Orthorhombic Er3Fe2Ge3 from first principles

The starting structure is Materials Project mp-1106108.

Method
VASP relaxed the atoms and the lattice in PBE, with PBE PAW potentials (Fe_pv, Ge_d, Er_3), a 520 eV cutoff, Gaussian smearing of 0.1 eV and 7×7×2 k-points along the computed cell's own vectors. The spins are collinear and spin–orbit coupling is left out, so no moment has an orbital part. An atom's moment is the part within a sphere round it, so the atoms' moments needn't add up to the cell's. In a test, such moments on V to Ni lay typically 0.2 to 0.4 μB from measured ordered moments. In a test, a search of spin orders like the one below ended with antiparallel spins for three in four known antiferromagnets, and with parallel ones for seven in eight ferromagnets.

Computing times, on virtual CPUs of a shared Intel Xeon server
Method | k-points | Work | Runs | Total CPU time
PBE (VASP) | 7×7×2 | 1 cell of 16 atoms, relaxed | 8 | 15 h
A total includes any relaxation, mostly from another method's geometry, and further runs for band edges, spin states, other properties or references, whose cells and meshes can differ.

The 4f electrons of Er are frozen in the core, as in Er³⁺, so no computed moment includes theirs. By Hund's rules the free ion has 9 μB, from spin and orbit together, and a crystal's field can lower that. The PBE formation energy is against the pure elements, each relaxed by the same method, and has no fitted corrections. In a test on known compounds, such values lay typically 0.05 eV per atom from measured enthalpies, and over 0.18 in one case of ten. It doesn't show whether the crystal is stable against other compounds.

Structure
The crystal is orthorhombic (Cmcm). Its 16-atom cell in POSCAR format:
Er3Fe2Ge3
1.0
2.0783 -5.2923 0
2.0783 5.2923 0
0 0 13.7551
Fe Ge Er
4 6 6
Direct
0.7849 0.2151 0.4169
0.2151 0.7849 0.5831
0.7849 0.2151 0.0831
0.2151 0.7849 0.9169
0.6201 0.3799 0.9588
0.3799 0.6201 0.0412
0.6201 0.3799 0.5412
0.3799 0.6201 0.4588
0.3323 0.6677 0.75
0.6677 0.3323 0.25
0.9191 0.0809 0.8881
0.0809 0.9191 0.1119
0.9191 0.0809 0.6119
0.0809 0.9191 0.3881
0.6392 0.3608 0.75
0.3608 0.6392 0.25

Spin moments in μB, without the 4f electrons of Er, in the same order of atoms:
PBE: 1.48 −1.48 −1.48 1.48 0.00 0.00 0.00 0.00 0.00 0.00 −0.05 0.05 0.05 −0.05 0.00 0.00

Results
Property | Method and value
Net spin moment of the 16-atom cell, without the 4f electrons of Er | PBE gives 0.00 μB
Formation energy | PBE gives −0.627 eV/atom
Volume | PBE gives 18.91 Å³ per atom

In PBE the state given has antiparallel spins that cancel, and no gap or one of under 0.1 eV. Its spins started with sizes of 3 μB on Fe. The crystal was first relaxed from a start with parallel spins, and two other patterns of signs were then tried at that geometry. The lower lay 23 meV per atom of Fe below the first state, so it was relaxed in its turn and is the one given. The first had no atom with a moment of 0.1 μB or more, with a net moment of 0.00 μB for this cell. An order that wasn't tried may lie lower. The relaxation kept the symmetry of the atoms and their starting spins. Any distortions of under 0.02 Å were then averaged out.